Relaxed structures: Hf3Ni2Zn9

Films of Hf3Ni2Zn9 were cut with (001) or (010) faces. Each has the bulk's composition, and bare surfaces. Indices refer to the conventional cell of the ordered crystal (Immm). The in-plane lattice was held at the bulk's, and all atoms relaxed.

Hf3Ni2Zn9 (Immm), relaxed in PBEsol (VASP):
{"group": "Immm", "cell": {"a": 4.151, "b": 9.07, "c": 10.92}, "sites": [["Hf", "2a", 0, 0, 0], ["Hf", "4i", 0, 0, 0.2944], ["Ni", "4h", 0, 0.1489, 0.5], ["Zn", "2d", 0, 0.5, 0], ["Zn", "8l", 0, 0.2778, 0.1374], ["Zn", "8l", 0, 0.3664, 0.3619]]}

The (001) surface of Hf3Ni2Zn9 (Immm), 10.9 Å film, relaxed in r2SCAN (VASP):
28
Lattice="4.1667 0 0 0 9.1409 0 0 0 22.9532" pbc="T T F"
Hf 0 0 6.768
Zn 2.083 1.954 7.218
Zn 0 3.314 7.186
Zn 0 5.827 7.186
Zn 2.083 7.187 7.218
Hf 2.083 4.57 8.623
Ni 0 1.393 8.759
Ni 0 7.748 8.759
Zn 2.083 0 8.864
Zn 2.083 2.076 10.214
Zn 2.083 7.065 10.214
Zn 0 3.366 10.284
Zn 0 5.775 10.284
Hf 0 0 11.019
Hf 2.083 4.57 11.934
Zn 2.083 1.205 12.669
Zn 0 2.494 12.739
Zn 0 6.647 12.739
Zn 2.083 7.936 12.669
Zn 0 4.57 14.089
Ni 2.083 3.178 14.195
Ni 2.083 5.963 14.195
Hf 0 0 14.33
Zn 0 2.616 15.735
Zn 0 6.524 15.735
Zn 2.083 1.257 15.768
Zn 2.083 7.884 15.768
Hf 2.083 4.57 16.185

The (001) surface of Hf3Ni2Zn9 (Immm), 10.9 Å film, relaxed in PBEsol (VASP):
28
Lattice="4.151 0 0 0 9.07 0 0 0 22.9532" pbc="T T F"
Hf 0 0 6.781
Zn 2.075 1.934 7.228
Zn 0 3.293 7.181
Zn 0 5.777 7.181
Zn 2.075 7.136 7.228
Hf 2.075 4.535 8.635
Ni 0 1.393 8.764
Ni 0 7.677 8.764
Zn 2.075 0 8.868
Zn 2.075 2.058 10.219
Zn 2.075 7.012 10.219
Zn 0 3.34 10.295
Zn 0 5.73 10.295
Hf 0 0 11.023
Hf 2.075 4.535 11.93
Zn 2.075 1.195 12.658
Zn 0 2.477 12.734
Zn 0 6.593 12.734
Zn 2.075 7.875 12.658
Zn 0 4.535 14.085
Ni 2.075 3.142 14.189
Ni 2.075 5.928 14.189
Hf 0 0 14.319
Zn 0 2.601 15.725
Zn 0 6.469 15.725
Zn 2.075 1.242 15.772
Zn 2.075 7.828 15.772
Hf 2.075 4.535 16.172

The (010) surface of Hf3Ni2Zn9 (Immm), 9.1 Å film, relaxed in r2SCAN (VASP):
28
Lattice="10.9524 0 0 0 4.1667 0 0 0 21.566" pbc="T T F"
Zn 1.378 0 6.564
Zn 9.574 0 6.564
Zn 3.988 0 7.106
Zn 6.965 0 7.106
Ni 0 2.083 7.245
Hf 5.476 2.083 8.404
Hf 2.264 2.083 8.493
Hf 8.688 2.083 8.493
Zn 0 0 8.649
Zn 3.986 0 9.651
Zn 6.967 0 9.651
Ni 0 2.083 9.936
Zn 1.546 0 10.577
Zn 9.406 0 10.577
Zn 3.93 2.083 10.989
Zn 7.023 2.083 10.989
Ni 5.476 0 11.63
Zn 1.491 2.083 11.915
Zn 9.462 2.083 11.915
Zn 5.476 2.083 12.917
Hf 3.212 0 13.073
Hf 7.74 0 13.073
Hf 0 0 13.162
Ni 5.476 0 14.321
Zn 1.489 2.083 14.46
Zn 9.464 2.083 14.46
Zn 4.098 2.083 15.002
Zn 6.854 2.083 15.002

The (010) surface of Hf3Ni2Zn9 (Immm), 9.1 Å film, relaxed in PBEsol (VASP):
28
Lattice="10.9206 0 0 0 4.151 0 0 0 21.566" pbc="T T F"
Zn 1.402 0 6.59
Zn 9.518 0 6.59
Zn 4.006 0 7.125
Zn 6.914 0 7.125
Ni 0 2.075 7.264
Hf 5.46 2.075 8.441
Hf 2.264 2.075 8.515
Hf 8.657 2.075 8.515
Zn 0 0 8.641
Zn 3.961 0 9.664
Zn 6.96 0 9.664
Ni 0 2.075 9.934
Zn 1.531 0 10.566
Zn 9.389 0 10.566
Zn 3.929 2.075 11
Zn 6.991 2.075 11
Ni 5.46 0 11.632
Zn 1.499 2.075 11.902
Zn 9.421 2.075 11.902
Zn 5.46 2.075 12.925
Hf 0 0 13.125
Hf 3.196 0 13.051
Hf 7.724 0 13.051
Ni 5.46 0 14.302
Zn 1.454 2.075 14.441
Zn 9.467 2.075 14.441
Zn 4.058 2.075 14.976
Zn 6.863 2.075 14.976
